Crystal record: NbTiSn2Se8 (C2/m)

NbTiSn2Se8 was modelled from WTiSn2S8 (C2/m; itself made from SnS2 by substitution) by replacing S by Se, then replacing W by Nb.

How was it computed?
VASP relaxed the cell in r2SCAN, with PBE PAW potentials (Ti_sv, Se, Nb_sv, Sn_d), a 450 eV cutoff, Gaussian smearing of 0.1 eV. That geometry also served for the hybrid HSE06 (VASP). A copy was also relaxed with PBEsol (VASP).

Computing times, on virtual CPUs of a shared Intel Xeon server
Method | k-points | One run
r2SCAN (VASP) | 5×5×6 | not given
r2SCAN (GPAW) | 5×5×6 | 7.9 min on 8 CPUs
PBEsol (VASP) | 5×5×6 | not given
OFR2 (VASP) | 5×5×6 | not given
HSE06 (VASP) | 6×6×6 | not given
One run is the wall time to compute the 12-atom cell from scratch, at fixed geometry with those k-points, plus any analysis of its bands, orbitals and charges, which differs between methods. HSE06 (VASP) takes its exact exchange from every second k-point along each axis.

HSE06 tends to make a metal's bands too wide and its moments too large, so a GGA is often nearer to measurement. The density of states is a broadened average over interpolated bands, and can be 20% or more from the value at the Fermi level itself.

Where are the atoms?
The crystal is monoclinic (C2/m). Its primitive cell in extended XYZ format, in Å:
12
Lattice="3.5861 -6.7143 -0.1735 7.6114 -0.0962 -0.1735 -3.3197 2.0191 6.2224" pbc="T T T"
Se 0.161 -0.098 4.565
Se 5.803 -1.158 1.381
Se 1.918 -1.167 1.316
Se 3.697 -4.62 1.381
Se 7.716 -4.693 1.311
Se 2.075 -3.634 4.495
Se 5.96 -3.625 4.559
Se 4.181 -0.171 4.495
Ti -1.66 1.01 3.111
Sn 2.146 0.961 3.024
Sn 0.133 -2.348 3.024
Nb 0 0 0

What does the calculation predict?
Method | Formation energy (eV/atom) | Volume per atom (Å³) | Density of states within 0.4 eV of E_F (states/eV per atom)
r2SCAN | −0.720 | 25.89 | 0.38
HSE06 | n/a | n/a | 0.26
PBEsol | −0.606 | 24.71 | 0.45

It has no band gap in r2SCAN, and the states at the Fermi level are mainly Se p and Nb d. It has none in HSE06 either.

What is known of its stability?
At 0 K, the machine-learned potential PET-OMat-S finds it unstable, with imaginary vibration at the zone centre (down to 119i cm⁻¹).